Crystal record: Sc3GeTe2 (C2/c)

The starting structure is a calculated one from the Alexandria database (agm003435180).

The geometry is from r2SCAN (our DFT code, 500 eV cutoff) under symmetry constraints. Single-point runs followed with the hybrid HSE06 (our DFT code). Values from PBEsol (our DFT code) and the machine-learned potential PET-OMat-S follow a separate relaxation.

Computing times, on virtual CPUs of a shared AMD EPYC server
Method | k-points | One run
r2SCAN (our DFT code) | 6×6×5 | 2.1 min on 1 CPU
r2SCAN (VASP) | 6×6×5 | not given
PBEsol (our DFT code) | 6×6×5 | 94 s on 1 CPU
r2SCAN+SOC (our DFT code) | 6×6×5 | 84 s on 6 CPUs
HSE06 (our DFT code) | 6×6×5 | 63 s on 12 CPUs
PET-OMat-S | n/a | under 1 s on 1 CPU
One run is the wall time to compute the 12-atom cell from scratch, at fixed geometry with those k-points, plus any analysis of its bands, orbitals and charges, which differs between methods.

HSE06 tends to make a metal's bands too wide and its moments too large, so a GGA is often nearer to measurement. The density of states is a broadened average over interpolated bands, and can be 20% or more from the value at the Fermi level itself.

The crystal is monoclinic (C2/c). Its primitive cell in POSCAR format:
Sc3GeTe2
1.0
3.5711 -6.0966 -0.0019
3.5711 6.0966 -0.0019
-2.3796 0 6.6249
Sc Ge Te
6 2 4
Direct
0 0.5 0.5
0.5 0 0
0.1397 0.2837 0.9944
0.8603 0.7163 0.0056
0.7163 0.8603 0.5056
0.2837 0.1397 0.4944
0.0901 0.9099 0.75
0.9099 0.0901 0.25
0.7413 0.2587 0.75
0.2587 0.7413 0.25
0.4192 0.5808 0.75
0.5808 0.4192 0.25

Property | r2SCAN | HSE06 | PBEsol | PET-OMat-S
Formation energy (eV/atom) | −1.265 | n/a | −1.139 | −1.087
Volume per atom (Å³) | 24.03 | n/a | 23.06 | 24.19
Bulk modulus (GPa) | n/a | n/a | 73 | 65
Density of states within 0.4 eV of E_F (states/eV per atom) | 0.40 | 0.32 | 0.40 | n/a
Shear modulus (GPa) | n/a | n/a | 44 | 37
Debye temperature from elasticity (K) | n/a | n/a | 328 | 302
Highest phonon at Γ (cm⁻¹) | n/a | n/a | 239 | 225

It has no band gap in r2SCAN, and the states at the Fermi level are mainly Sc d. It has none in HSE06 either.

At 0 K, PBEsol finds no imaginary vibration at the zone centre.